Relaxed structures from a DFT study of interstitial Na in Si2CN4 (Aea2)

They can include metastable forms and reference structures, such as a clean host or a free molecule. Learned potentials proposed many of the starting structures, and made any amorphous part.

A periodic cell (C24N96NaSi48, charge -1), relaxed in r2SCAN:
169
Lattice="0 -13.9259 0 0 0 -14.5487 10.9346 -6.963 -7.2743" pbc="T T T"
N 10.738 -8.049 -21.631
N 10.278 -17.011 -21.087
Si 10.404 -16.678 -19.396
Si 7.66 -18.108 -19.342
Si 8.622 -9.601 -19.331
C 10.884 -13.836 -19.162
N 10.754 -15.037 -19.13
N 8.12 -8.061 -19.074
N 7.912 -5.787 -19.043
N 7.54 -10.81 -18.675
N 10.212 -10.002 -18.658
N 8.913 -17.1 -18.649
C 7.551 -6.969 -18.578
C 6.341 -7.045 -17.464
Si 5.111 -9.647 -17.053
N 5.936 -8.246 -17.141
Si 8.729 -16.759 -16.97
Si 7.667 -11.128 -16.993
Si 10.373 -9.734 -16.969
N 5.849 -5.928 -16.977
Si 6.036 -4.293 -17.046
C 10.923 -20.865 -16.734
N 8.393 -15.13 -16.692
C 8.232 -13.936 -16.729
N 8.085 -12.742 -16.698
N 10.746 -8.125 -16.598
N 3.51 -10.003 -16.275
N 7.517 -17.713 -16.22
N 10.262 -17.104 -16.228
N 6.148 -10.818 -16.241
N 8.875 -10.15 -16.227
N 4.781 -3.331 -16.238
Si 7.68 -18.106 -14.568
Si 4.961 -16.822 -14.59
Si 10.409 -16.763 -14.551
Si 5.999 -11.167 -14.579
Si 0.577 -10.994 -14.567
Si 8.705 -9.807 -14.557
Si 3.345 -9.708 -14.59
Si 2.175 -4.098 -14.551
N 5.376 -15.188 -14.388
C 0.041 -13.827 -14.361
N 10.781 -15.138 -14.252
C 5.492 -13.988 -14.35
C 10.931 -13.943 -14.33
N 0.16 -12.627 -14.299
C 8.194 -6.996 -14.302
C 2.753 -6.911 -14.306
N 8.097 -5.794 -14.273
N 2.464 -5.74 -14.302
N 5.612 -12.788 -14.248
N 8.313 -8.195 -14.244
N 3.022 -8.086 -14.23
N 6.167 -17.768 -13.79
N 8.896 -17.132 -13.801
N 7.516 -10.812 -13.808
N 2.094 -10.664 -13.832
N 4.817 -10.162 -13.812
N 10.234 -10.157 -13.812
N 0.665 -3.686 -13.799
N 3.434 -3.181 -13.808
Si 2.221 -11.06 -12.16
Si 8.748 -16.769 -12.132
Si 7.671 -11.143 -12.133
Si 4.97 -9.804 -12.142
Si 10.39 -9.785 -12.144
Si 6.012 -4.172 -12.116
Si 0.472 -4.041 -12.123
Si 3.278 -2.803 -12.14
N 2.964 -15.084 -11.896
N 8.376 -15.146 -11.854
C 8.217 -13.952 -11.877
C 2.756 -13.895 -11.94
N 2.55 -12.707 -11.933
N 5.379 -8.187 -11.865
N 10.74 -8.155 -11.874
C 5.511 -6.99 -11.867
N 0.077 -5.672 -11.863
N 8.06 -12.758 -11.83
N 5.656 -5.794 -11.793
N 7.531 -17.73 -11.364
N 10.265 -17.11 -11.379
N 6.162 -10.79 -11.374
N 0.717 -10.672 -11.399
N 3.45 -10.132 -11.39
N 8.877 -10.148 -11.388
N 2.018 -3.727 -11.393
N 4.783 -3.204 -11.376
Si 7.701 -18.04 -9.684
Si 4.936 -16.764 -9.701
Si 10.437 -16.709 -9.715
Si 0.542 -11.083 -9.732
Si 6.011 -11.126 -9.694
Si 3.275 -9.78 -9.716
Si 8.716 -9.78 -9.72
Si 2.179 -4.129 -9.729
N 5.297 -15.133 -9.451
N 10.774 -15.07 -9.482
C 5.479 -13.942 -9.451
C 10.926 -13.874 -9.474
N 0.186 -12.716 -9.526
N 2.905 -8.149 -9.473
N 8.304 -8.143 -9.478
C 2.723 -6.957 -9.512
C 8.204 -6.941 -9.484
N 2.544 -5.765 -9.496
N 5.659 -12.751 -9.39
N 8.107 -5.742 -9.351
N 2.055 -10.742 -8.967
N 4.787 -10.151 -8.968
N 10.228 -10.084 -8.951
N 0.673 -3.762 -8.972
N 3.421 -3.204 -8.963
N 6.176 -17.707 -8.944
N 8.923 -17.072 -8.945
N 7.52 -10.738 -8.946
Si 8.739 -16.704 -7.262
Si 2.203 -11.126 -7.294
Si 7.702 -11.05 -7.254
Si 4.928 -9.806 -7.289
Si 10.371 -9.705 -7.272
Si 0.517 -4.151 -7.301
Si 6.034 -4.138 -7.261
Si 3.258 -2.852 -7.286
C 2.73 -13.955 -7.074
N 2.565 -12.76 -7.063
N 5.242 -8.154 -7.064
C 5.477 -6.974 -7.066
N 0.149 -5.785 -7.072
N 2.893 -15.148 -7.034
N 8.311 -15.078 -7.032
C 8.231 -13.871 -7.037
N 8.153 -12.666 -6.992
N 5.785 -5.805 -7.021
Na 8.358 -6.801 -6.561
N 7.559 -17.731 -6.52
N 0.696 -10.768 -6.528
N 6.167 -10.735 -6.545
N 3.42 -10.165 -6.547
N 8.849 -9.986 -6.512
N 2.03 -3.806 -6.535
N 4.769 -3.224 -6.537
Si 4.911 -16.734 -4.861
Si 6.018 -11.109 -4.863
Si 3.29 -9.797 -4.865
Si 0.559 -11.113 -4.843
Si 2.185 -4.156 -4.849
N 5.136 -15.081 -4.691
C 5.405 -13.91 -4.694
N 5.653 -12.736 -4.659
N 0.192 -12.739 -4.563
N 2.914 -8.164 -4.64
C 2.727 -6.975 -4.634
N 2.523 -5.786 -4.589
C 0 -0.002 -4.616
N 6.167 -17.577 -4.109
N 2.067 -10.744 -4.105
N 4.778 -10.186 -4.138
N 0.668 -3.776 -4.107
N 3.4 -3.189 -4.109
Si 2.301 -11.042 -2.423
Si 0.52 -4.094 -2.423
Si 3.305 -2.825 -2.428
N 3.031 -15.08 -2.168
C 2.845 -13.884 -2.178
N 2.66 -12.686 -2.128
N 0.134 -5.715 -2.135
N 0.753 -10.676 -1.693
N 2.019 -3.708 -1.672

A periodic cell (C24N96NaSi48, atomic moments summing to 0.5 μB), relaxed in r2SCAN:
169
Lattice="0 -13.9259 0 0 0 -14.5487 10.9346 -6.963 -7.2743" pbc="T T T"
N 10.779 -8.158 -21.561
N 10.25 -17.101 -21.079
Si 7.669 -18.068 -19.396
Si 10.399 -16.736 -19.402
Si 8.733 -9.779 -19.403
C 8.205 -6.96 -19.166
N 10.779 -15.114 -19.137
N 8.361 -8.155 -19.138
N 8.051 -5.765 -19.135
N 8.886 -17.095 -18.653
N 7.517 -10.747 -18.657
N 10.25 -10.134 -18.655
Si 8.725 -16.738 -16.975
Si 7.671 -11.109 -16.979
Si 4.946 -9.786 -16.972
Si 10.398 -9.776 -16.977
Si 5.989 -4.138 -16.97
N 8.347 -15.118 -16.703
C 8.211 -13.921 -16.741
N 8.101 -12.721 -16.729
N 5.315 -8.158 -16.708
N 10.787 -8.153 -16.715
C 5.466 -6.962 -16.736
N 5.617 -5.765 -16.706
N 7.513 -17.716 -16.232
N 10.245 -17.096 -16.23
N 6.155 -10.767 -16.236
N 3.422 -10.136 -16.234
N 8.883 -10.127 -16.232
N 4.78 -3.155 -16.234
C 5.47 -13.925 -14.706
Si 7.659 -18.068 -14.555
Si 4.952 -16.665 -14.556
Si 10.401 -16.744 -14.554
Si 5.982 -11.181 -14.558
Si 0.535 -11.108 -14.553
Si 3.276 -9.782 -14.557
Si 8.719 -9.781 -14.554
Si 2.216 -4.144 -14.554
N 10.78 -15.121 -14.284
N 0.156 -12.731 -14.281
N 2.888 -8.161 -14.28
N 8.354 -8.155 -14.275
C 2.735 -6.965 -14.31
C 8.197 -6.96 -14.308
N 2.579 -5.77 -14.277
N 8.042 -5.765 -14.279
C 0 0 -14.316
N 5.305 -15.082 -14.153
N 5.617 -12.763 -14.162
N 6.146 -17.707 -13.812
N 8.887 -17.105 -13.805
N 7.51 -10.759 -13.811
N 2.049 -10.746 -13.805
N 4.789 -10.137 -13.814
N 10.241 -10.139 -13.807
N 0.693 -3.787 -13.806
N 3.424 -3.167 -13.809
Si 8.742 -16.76 -12.131
Na 5.447 -13.901 -12.11
Si 2.196 -11.089 -12.131
Si 7.659 -11.104 -12.142
Si 4.935 -9.774 -12.146
Si 10.401 -9.789 -12.131
Si 0.533 -4.138 -12.131
Si 5.998 -4.141 -12.144
Si 3.272 -2.82 -12.141
N 8.396 -15.12 -11.855
C 2.704 -13.922 -11.873
C 8.224 -13.929 -11.875
N 2.561 -12.726 -11.852
N 5.309 -8.152 -11.856
N 10.768 -8.165 -11.858
C 0.004 -6.956 -11.89
C 5.465 -6.957 -11.888
C 10.93 -6.971 -11.891
N 0.165 -5.762 -11.857
N 5.62 -5.762 -11.853
N 2.948 -15.104 -11.821
N 7.957 -12.751 -11.823
N 7.509 -17.702 -11.378
N 10.251 -17.114 -11.378
N 0.684 -10.741 -11.379
N 6.146 -10.748 -11.378
N 8.887 -10.164 -11.379
N 3.425 -10.141 -11.379
N 2.047 -3.767 -11.379
N 4.787 -3.167 -11.377
Si 7.673 -18.077 -9.705
Si 4.937 -16.766 -9.696
Si 10.407 -16.753 -9.702
Si 0.528 -11.1 -9.703
Si 5.996 -11.082 -9.699
Si 3.261 -9.772 -9.704
Si 8.735 -9.793 -9.705
Si 2.199 -4.133 -9.704
N 5.347 -15.125 -9.465
C 0.004 -13.92 -9.468
C 10.931 -13.932 -9.469
N 5.583 -12.723 -9.481
C 2.737 -6.952 -9.473
C 8.197 -6.973 -9.479
N 8.041 -5.778 -9.45
N 10.774 -15.126 -9.44
C 5.466 -13.924 -9.441
N 0.161 -12.725 -9.438
N 8.351 -8.169 -9.447
N 2.891 -8.147 -9.443
N 2.583 -5.757 -9.443
N 8.889 -17.109 -8.954
N 7.513 -10.759 -8.953
N 2.046 -10.742 -8.955
N 10.249 -10.145 -8.956
N 0.685 -3.78 -8.955
N 3.42 -3.166 -8.952
N 6.158 -17.719 -8.949
N 4.776 -10.131 -8.949
Si 8.734 -16.749 -7.277
Si 2.201 -11.102 -7.278
Si 7.671 -11.107 -7.272
Si 4.935 -9.779 -7.27
Si 10.409 -9.783 -7.28
Si 0.525 -4.142 -7.28
Si 6 -4.146 -7.269
Si 3.263 -2.818 -7.271
N 2.895 -15.117 -7.016
N 8.354 -15.124 -7.017
C 2.736 -13.922 -7.045
C 8.199 -13.929 -7.045
N 2.582 -12.727 -7.019
N 8.039 -12.735 -7.019
N 5.313 -8.157 -7.004
C 0 -6.963 -7.042
C 5.468 -6.963 -7.033
N 0.155 -5.768 -7.01
N 5.623 -5.768 -7.003
N 7.515 -17.713 -6.527
N 0.685 -10.751 -6.531
N 6.152 -10.753 -6.53
N 3.419 -10.137 -6.528
N 8.892 -10.139 -6.532
N 2.042 -3.786 -6.531
N 4.782 -3.172 -6.529
Si 0.536 -11.117 -4.855
Si 2.202 -4.146 -4.854
Si 4.936 -16.744 -4.847
Si 5.999 -11.107 -4.848
Si 3.265 -9.783 -4.849
N 5.309 -15.12 -4.589
C 5.467 -13.925 -4.614
N 0.156 -12.739 -4.589
N 5.625 -12.731 -4.588
N 2.884 -8.16 -4.585
C 2.73 -6.965 -4.617
N 2.574 -5.77 -4.591
N 6.152 -17.716 -4.103
N 2.048 -10.756 -4.105
N 4.782 -10.135 -4.105
N 0.684 -3.792 -4.106
N 3.417 -3.177 -4.108
Si 2.21 -11.113 -2.427
Si 0.536 -4.15 -2.429
Si 3.264 -2.816 -2.429
N 2.838 -15.13 -2.173
C 2.723 -13.93 -2.192
N 2.583 -12.734 -2.162
N 0.148 -5.773 -2.166
N 0.69 -10.755 -1.681
N 2.051 -3.798 -1.683

A periodic cell (C24N96NaSi48, charge -1), relaxed in r2SCAN:
169
Lattice="0 -13.9259 0 0 0 -14.5487 10.9346 -6.963 -7.2743" pbc="T T T"
C 10.846 -20.822 -21.568
N 10.685 -8.095 -21.566
N 10.191 -16.942 -21.113
Si 7.673 -18.081 -19.408
Si 10.352 -16.686 -19.417
Si 8.724 -9.804 -19.42
N 8.328 -8.171 -19.197
C 8.202 -6.971 -19.182
N 10.699 -15.045 -19.091
N 8.081 -5.772 -19.103
N 6.161 -17.735 -18.637
N 8.867 -17.086 -18.644
N 7.519 -10.758 -18.634
N 10.249 -10.105 -18.635
Si 8.708 -16.743 -16.965
Si 7.676 -11.102 -16.96
Si 4.937 -9.794 -16.971
Si 10.415 -9.751 -16.958
Si 6.001 -4.156 -16.963
C 10.924 -20.849 -16.756
N 8.31 -15.123 -16.69
C 8.18 -13.925 -16.718
N 8.053 -12.727 -16.683
N 5.309 -8.165 -16.719
N 10.752 -8.116 -16.688
C 5.459 -6.97 -16.73
N 5.604 -5.774 -16.677
N 7.512 -17.73 -16.209
N 10.229 -17.077 -16.223
N 6.161 -10.743 -16.209
N 3.421 -10.139 -16.216
N 8.904 -10.143 -16.21
N 4.794 -3.174 -16.211
Si 7.664 -18.081 -14.529
Si 4.956 -16.739 -14.533
Si 10.395 -16.737 -14.543
Si 5.998 -11.097 -14.531
Si 0.461 -11.03 -14.539
Si 3.267 -9.763 -14.543
Si 8.741 -9.796 -14.53
Si 2.216 -4.094 -14.516
N 5.328 -15.113 -14.286
N 10.765 -15.11 -14.275
C 5.479 -13.918 -14.31
N 5.632 -12.724 -14.284
N 8.386 -8.166 -14.262
N 2.945 -8.113 -14.311
C 8.211 -6.974 -14.293
C 2.734 -6.926 -14.301
N 8.04 -5.781 -14.266
N 0.067 -12.659 -14.237
N 2.486 -5.745 -14.235
N 6.155 -17.715 -13.778
N 8.883 -17.107 -13.798
N 1.999 -10.674 -13.804
N 7.512 -10.747 -13.781
N 10.26 -10.162 -13.796
N 4.772 -10.139 -13.78
N 0.699 -3.711 -13.78
N 3.449 -3.156 -13.764
Si 8.723 -16.763 -12.118
Si 7.66 -11.126 -12.1
Si 2.18 -11.037 -12.13
Si 4.959 -9.788 -12.091
Si 10.417 -9.808 -12.12
Si 0.571 -4.054 -12.097
Si 5.973 -4.111 -12.082
Si 3.323 -2.738 -12.083
N 2.88 -15.047 -11.894
C 2.723 -13.853 -11.902
C 8.213 -13.943 -11.883
N 2.537 -12.663 -11.877
N 8.093 -12.745 -11.876
N 5.378 -8.154 -11.855
N 10.819 -8.185 -11.875
C 5.452 -6.946 -11.876
N 0.201 -5.71 -11.897
N 5.521 -5.739 -11.85
N 8.363 -15.14 -11.845
C 0.005 -6.899 -11.824
N 7.517 -17.744 -11.38
N 10.252 -17.121 -11.395
N 6.138 -10.812 -11.355
N 0.66 -10.665 -11.394
N 8.901 -10.154 -11.382
N 3.407 -10.078 -11.384
N 2.086 -3.711 -11.356
N 4.837 -16.979 -11.322
Si 7.657 -18.088 -9.697
Si 10.38 -16.771 -9.722
Si 0.517 -11.056 -9.72
Si 3.283 -9.753 -9.698
Si 8.75 -9.764 -9.711
Si 2.277 -4.063 -9.678
Si 5.065 -16.555 -9.598
Si 6.016 -11.232 -9.645
N 10.785 -15.122 -9.5
N 0.154 -12.692 -9.495
N 8.543 -8.117 -9.493
C 2.799 -6.904 -9.455
C 8.302 -6.942 -9.493
N 2.955 -8.102 -9.437
N 8.092 -5.762 -9.435
N 2.638 -5.706 -9.425
N 5.817 -12.809 -9.245
N 5.662 -15.127 -9.089
N 6.132 -17.821 -8.962
N 8.89 -17.128 -8.982
N 2.02 -10.683 -8.962
N 7.497 -10.607 -8.961
N 4.762 -10.202 -8.951
N 10.266 -10.143 -8.944
N 0.726 -3.741 -8.95
N 3.466 -3.061 -8.938
C 6.193 -13.97 -8.773
C 7.452 -13.959 -7.697
Si 8.595 -16.617 -7.346
N 8.054 -15.074 -7.334
Si 7.628 -11.174 -7.34
Si 2.194 -11.094 -7.298
Si 4.933 -9.805 -7.289
Si 10.376 -9.75 -7.271
Si 6.009 -4.174 -7.275
Si 0.566 -4.129 -7.281
Si 3.304 -2.777 -7.256
N 7.915 -12.805 -7.23
N 2.543 -12.725 -7.079
N 5.251 -8.16 -7.073
C 0.021 -6.957 -7.053
C 2.751 -13.91 -7.022
Na 10.019 -13.665 -6.976
C 5.46 -6.975 -7.027
N 0.214 -5.768 -7.049
N 2.927 -15.096 -6.889
N 5.662 -5.791 -6.91
N 7.52 -17.72 -6.522
N 0.681 -10.747 -6.533
N 6.157 -10.715 -6.509
N 8.892 -10.225 -6.528
N 3.411 -10.149 -6.525
N 2.071 -3.766 -6.522
N 4.793 -3.207 -6.505
Si 0.536 -11.123 -4.86
Si 6.008 -11.115 -4.858
Si 2.224 -4.148 -4.851
Si 4.956 -16.756 -4.843
Si 3.269 -9.8 -4.85
N 5.337 -15.134 -4.562
C 5.488 -13.938 -4.609
N 0.183 -12.755 -4.602
N 5.629 -12.74 -4.579
N 2.902 -8.17 -4.574
C 2.749 -6.975 -4.619
N 2.59 -5.779 -4.597
C 0.031 -0.026 -4.63
N 2.043 -10.758 -4.093
N 4.779 -10.162 -4.091
N 0.705 -3.812 -4.088
N 3.435 -3.183 -4.087
Si 2.191 -11.102 -2.41
Si 0.552 -4.136 -2.405
Si 3.284 -2.813 -2.416
N 2.908 -15.113 -2.159
C 2.73 -13.92 -2.175
C 0.026 -6.968 -2.235
N 2.55 -12.729 -2.129
N 0.181 -5.774 -2.084
N 0.678 -10.728 -1.673
N 2.068 -3.778 -1.655

A periodic cell (C12N48NaSi24, atomic moments summing to 0.5 μB), relaxed in r2SCAN:
85
Lattice="10.9346 0 0 5.4673 -6.963 -7.2743 5.4673 6.963 -7.2743" pbc="T T T"
C 10.93 -0.009 -14.303
C 16.44 -0.005 -14.301
N 13.791 -1.207 -11.896
N 19.297 -1.204 -11.875
C 13.681 -0.005 -11.874
C 19.149 -0.007 -11.897
N 13.573 1.196 -11.915
N 19.001 1.191 -11.866
Si 7.698 -4.224 -9.712
Si 13.151 -4.153 -9.703
Si 10.407 -2.834 -9.709
Si 15.894 -2.823 -9.703
Si 11.467 2.808 -9.704
Si 16.955 2.82 -9.708
Si 14.208 4.139 -9.703
Si 8.731 4.215 -9.71
C 10.949 -0.015 -9.469
C 16.413 0.001 -9.465
N 10.802 -1.211 -9.446
N 16.254 -1.194 -9.431
N 11.106 1.18 -9.436
N 16.564 1.196 -9.441
N 11.634 -3.799 -8.958
N 17.103 -3.802 -8.965
N 8.891 -3.181 -8.969
N 14.368 -3.176 -8.964
N 7.535 3.175 -8.969
N 12.993 3.159 -8.964
N 10.258 3.787 -8.964
N 15.726 3.785 -8.96
Na 8.246 -6.938 -7.269
Si 6.024 -4.147 -7.294
Si 11.488 -4.136 -7.281
Si 8.752 -2.816 -7.299
Si 14.222 -2.825 -7.284
Si 7.676 2.815 -7.298
Si 13.138 2.805 -7.285
Si 10.407 4.133 -7.293
Si 15.869 4.125 -7.282
N 5.733 -5.795 -6.978
N 11.113 -5.771 -7.005
N 8.384 -1.193 -7.016
N 13.859 -1.202 -7.007
C 8.216 0 -7.045
C 13.679 -0.01 -7.036
N 8.048 1.194 -7.009
N 13.499 1.181 -7.012
N 5.288 5.763 -7.01
N 10.726 5.777 -6.978
N 7.539 -3.79 -6.535
N 13.002 -3.792 -6.535
N 10.262 -3.182 -6.534
N 15.733 -3.204 -6.537
N 6.166 3.179 -6.534
N 11.627 3.182 -6.538
N 8.889 3.789 -6.534
N 14.358 3.77 -6.536
Si 7.684 -4.127 -4.855
Si 13.16 -4.142 -4.852
Si 4.952 -2.83 -4.86
Si 10.423 -2.814 -4.858
Si 6.005 2.802 -4.86
Si 11.473 2.816 -4.86
Si 8.743 4.117 -4.851
Si 14.201 4.127 -4.855
N 5.393 -1.22 -4.617
N 10.795 -1.193 -4.591
C 5.502 -0.019 -4.636
C 10.925 0.005 -4.628
N 5.638 1.178 -4.606
N 11.028 1.206 -4.617
N 6.165 -3.814 -4.111
N 11.635 -3.792 -4.113
N 3.435 -3.161 -4.116
N 8.903 -3.173 -4.107
N 7.525 3.159 -4.107
N 12.989 3.151 -4.117
N 4.79 3.775 -4.113
N 10.263 3.802 -4.11
C 2.743 -0.007 -2.59
N 8.35 -1.205 -2.153
C 8.21 -0.008 -2.185
N 8.068 1.189 -2.147
N 2.91 -1.162 -2.038
N 2.6 1.157 -2.049

A periodic cell (C12N48NaSi24, charge +1), relaxed in HSE06:
85
Lattice="10.9346 0 0 5.4673 -6.963 -7.2743 5.4673 6.963 -7.2743" pbc="T T T"
C 10.903 -0.012 -14.335
C 16.37 0.028 -14.319
N 13.77 -1.205 -11.906
N 19.318 -1.161 -11.877
C 19.15 0.026 -11.904
N 18.986 1.212 -11.886
C 13.666 -0.007 -11.813
N 13.54 1.183 -11.789
Si 7.669 -4.132 -9.723
Si 13.144 -4.15 -9.685
Si 10.403 -2.816 -9.696
Si 15.876 -2.822 -9.696
Si 11.46 2.811 -9.693
Si 16.931 2.804 -9.707
Si 8.725 4.123 -9.706
Si 14.2 4.153 -9.694
N 16.276 -1.202 -9.457
C 16.422 -0.012 -9.475
N 10.756 -1.186 -9.426
C 10.916 0.003 -9.445
N 11.076 1.191 -9.413
N 16.567 1.177 -9.445
N 17.093 -3.806 -8.951
N 12.974 3.187 -8.952
N 10.241 3.794 -8.951
N 15.714 3.767 -8.952
N 11.627 -3.779 -8.948
N 8.893 -3.212 -8.943
N 14.359 -3.163 -8.947
N 7.511 3.162 -8.943
Si 5.985 -4.147 -7.273
Si 11.485 -4.119 -7.272
Si 8.717 -2.852 -7.269
Si 14.21 -2.779 -7.274
Si 7.667 2.761 -7.274
Si 13.137 2.846 -7.276
Si 15.879 4.115 -7.281
Si 10.384 4.16 -7.28
N 5.57 -5.787 -7.02
N 11.192 -5.777 -7.006
N 8.285 -1.237 -7.01
N 13.871 -1.145 -7.021
C 8.189 -0.042 -7.034
C 13.676 0.038 -7.031
N 8.092 1.155 -7.004
N 13.481 1.22 -6.987
N 5.439 5.742 -7.047
N 10.534 5.841 -7.031
Na 7.952 6.159 -7.04
N 7.518 -3.864 -6.521
N 12.985 -3.733 -6.523
N 10.235 -3.198 -6.522
N 15.722 -3.17 -6.523
N 6.155 3.144 -6.522
N 11.627 3.253 -6.526
N 8.855 3.796 -6.527
N 14.362 3.815 -6.529
Si 13.137 -4.126 -4.857
Si 10.403 -2.803 -4.851
Si 11.468 2.837 -4.862
Si 14.207 4.174 -4.851
Si 7.674 -4.146 -4.825
Si 4.944 -2.816 -4.844
Si 5.987 2.799 -4.838
Si 8.723 4.109 -4.826
C 10.937 0.017 -4.655
N 5.335 -1.2 -4.565
N 10.78 -1.172 -4.618
C 5.47 -0.009 -4.594
N 5.601 1.182 -4.561
N 11.098 1.205 -4.641
N 6.15 -3.804 -4.099
N 11.624 -3.77 -4.101
N 3.423 -3.167 -4.102
N 8.887 -3.163 -4.099
N 7.506 3.157 -4.091
N 12.973 3.217 -4.11
N 4.781 3.79 -4.1
N 10.24 3.781 -4.098
C 2.722 -0.013 -2.289
N 2.581 1.173 -2.289
C 8.22 0.005 -2.169
N 2.841 -1.206 -2.13
N 8.378 -1.184 -2.129
N 8.069 1.193 -2.148

A periodic cell (C12N48NaSi24, net moment 1 μB), relaxed in HSE06:
85
Lattice="10.9346 0 0 5.4673 -6.963 -7.2743 5.4673 6.963 -7.2743" pbc="T T T"
C 10.924 -0.007 -14.314
Na 16.362 0.025 -12.129
N 19.33 -1.191 -11.868
C 13.622 -0.006 -11.882
C 19.15 -0.007 -11.884
N 13.474 1.183 -11.867
N 13.869 -1.181 -11.837
N 18.878 1.163 -11.839
Si 7.666 -4.161 -9.705
Si 13.13 -4.149 -9.706
Si 10.404 -2.835 -9.7
Si 15.861 -2.845 -9.696
Si 11.441 2.82 -9.697
Si 16.917 2.835 -9.699
Si 8.716 4.135 -9.704
Si 14.177 4.149 -9.702
N 10.769 -1.197 -9.461
N 16.271 -1.199 -9.477
C 10.921 -0.007 -9.477
N 16.503 1.189 -9.493
C 16.389 -0.005 -9.45
N 11.072 1.184 -9.45
N 11.618 -3.804 -8.96
N 17.083 -3.797 -8.951
N 8.883 -3.193 -8.955
N 14.344 -3.17 -8.952
N 7.499 3.157 -8.954
N 12.963 3.176 -8.955
N 10.229 3.794 -8.959
N 15.695 3.784 -8.95
Si 5.983 -4.154 -7.274
Si 11.437 -4.225 -7.283
Si 8.727 -2.832 -7.279
Si 14.174 -2.822 -7.272
Si 7.671 2.809 -7.275
Si 13.117 2.819 -7.278
Si 15.863 4.139 -7.274
Si 10.406 4.216 -7.281
N 5.603 -5.78 -7.005
N 8.339 -1.202 -7.029
N 13.817 -1.189 -7.015
C 8.188 -0.013 -7.05
C 13.654 -0.001 -7.045
N 8.027 1.175 -7.023
N 13.499 1.188 -7.028
N 5.31 5.766 -7.014
N 11.075 -5.81 -6.904
N 10.756 5.803 -6.896
N 7.497 -3.791 -6.527
N 12.962 -3.796 -6.533
N 10.239 -3.188 -6.538
N 15.698 -3.182 -6.533
N 6.147 3.167 -6.533
N 11.606 3.182 -6.537
N 8.882 3.781 -6.531
N 14.349 3.776 -6.527
Si 7.647 -4.136 -4.851
Si 13.114 -4.147 -4.864
Si 4.914 -2.823 -4.855
Si 10.385 -2.816 -4.87
Si 5.997 2.804 -4.856
Si 11.458 2.814 -4.869
Si 8.727 4.134 -4.863
Si 14.201 4.125 -4.852
N 5.272 -1.194 -4.594
N 10.747 -1.186 -4.604
C 5.456 -0.01 -4.617
C 10.92 0 -4.626
N 5.638 1.174 -4.597
N 11.092 1.186 -4.594
N 6.136 -3.784 -4.104
N 11.601 -3.785 -4.104
N 3.407 -3.208 -4.105
N 8.878 -3.19 -4.102
N 7.505 3.187 -4.107
N 12.966 3.187 -4.102
N 4.775 3.763 -4.104
N 10.243 3.785 -4.103
N 2.82 -1.211 -2.198
N 8.337 -1.189 -2.174
C 2.705 -0.017 -2.215
C 8.203 0.003 -2.208
N 2.565 1.173 -2.191
N 8.094 1.197 -2.202
C 5.46 -0.007 -0.162

A periodic cell (C12N48NaSi24, charge -1), relaxed in HSE06:
85
Lattice="10.9346 0 0 5.4673 -6.963 -7.2743 5.4673 6.963 -7.2743" pbc="T T T"
C 16.444 -0.036 -14.358
C 10.913 -0.013 -14.311
Na 13.884 0.268 -13.798
N 19.293 -1.234 -11.86
N 13.601 -1.084 -11.783
C 19.111 -0.05 -11.848
N 18.913 1.135 -11.805
N 13.323 1.176 -11.739
N 15.673 -3.074 -11.334
C 12.994 -0.012 -11.292
C 11.774 -0.094 -10.203
N 11.355 -1.291 -9.905
Si 13.117 -4.165 -9.677
Si 10.546 -2.695 -9.738
N 11.285 1.018 -9.716
Si 11.478 2.653 -9.737
Si 8.755 4.116 -9.668
Si 14.149 4.112 -9.659
Si 7.724 -4.078 -9.644
Si 15.856 -2.797 -9.648
Si 16.912 2.832 -9.645
C 16.387 0.012 -9.371
N 16.6 1.192 -9.369
N 16.184 -1.169 -9.308
N 11.609 -3.827 -8.904
N 17.113 -3.757 -8.909
N 14.358 -3.233 -8.909
N 8.946 -3.056 -8.942
N 12.948 3.152 -8.896
N 7.476 3.259 -8.902
N 10.223 3.624 -8.912
N 15.676 3.78 -8.908
Si 8.748 -2.755 -7.25
Si 10.396 4.084 -7.263
Si 11.431 -4.16 -7.243
Si 6.032 -4.142 -7.238
Si 14.169 -2.881 -7.242
Si 13.086 2.754 -7.238
Si 7.677 2.895 -7.225
Si 15.816 4.123 -7.233
N 10.881 5.734 -7.149
N 5.818 -5.829 -7.035
N 10.964 -5.796 -6.967
N 13.767 -1.26 -6.975
C 13.602 -0.071 -7.002
C 8.24 0.071 -7
N 13.446 1.118 -6.965
N 8.09 1.262 -7.006
N 16.067 5.796 -7
N 8.382 -1.123 -6.936
N 12.96 -3.864 -6.487
N 7.549 -3.78 -6.49
N 15.688 -3.252 -6.496
N 10.246 -3.159 -6.479
N 11.582 3.138 -6.457
N 6.15 3.223 -6.489
N 14.318 3.714 -6.493
N 8.86 3.916 -6.472
Si 7.622 -4.179 -4.765
Si 13.105 -4.195 -4.801
Si 4.887 -2.806 -4.833
Si 10.386 -2.813 -4.796
Si 6 2.816 -4.818
Si 11.392 2.846 -4.77
Si 14.177 4.083 -4.819
Si 8.623 4.323 -4.75
N 5.066 -1.137 -4.697
C 5.401 0.011 -4.681
N 5.72 1.162 -4.629
N 10.775 -1.173 -4.545
C 10.874 0.025 -4.534
N 10.975 1.221 -4.464
N 11.602 -3.791 -4.051
N 6.145 -3.624 -4.06
N 3.386 -3.213 -4.07
N 8.879 -3.194 -4.06
N 7.518 3.135 -4.078
N 4.722 3.678 -4.073
N 12.938 3.162 -4.047
N 3.027 -1.151 -2.156
C 2.836 0.037 -2.169
C 8.163 -0.027 -2.157
N 8.31 -1.216 -2.137
N 2.658 1.229 -2.065
N 8.015 1.162 -2.117
